Relaxed structures: NiSi2

In NiSi2, every Si atom was replaced by Al or Ge. Each began in the structure of NiSi2, and the atoms and the lattice relaxed within its symmetry.

NiAl2 (Fm-3m), relaxed in LDA (CP2K):
{"group": "Fm-3m", "cell": {"a": 5.556}, "sites": [["Al", "8c", 0.25, 0.25, 0.25], ["Ni", "4a", 0, 0, 0]]}

NiAl2 (Fm-3m), held on the lattice of NiSi2, spin-polarized, relaxed in PBEsol (GPAW):
{"group": "Fm-3m", "cell": {"a": 5.4}, "sites": [["Al", "8c", 0.25, 0.25, 0.25], ["Ni", "4a", 0, 0, 0]]}

NiAl2 (Fm-3m), held on the lattice of NiSi2, spin-polarized, relaxed in LDA (CP2K):
{"group": "Fm-3m", "cell": {"a": 5.338}, "sites": [["Al", "8c", 0.25, 0.25, 0.25], ["Ni", "4a", 0, 0, 0]]}
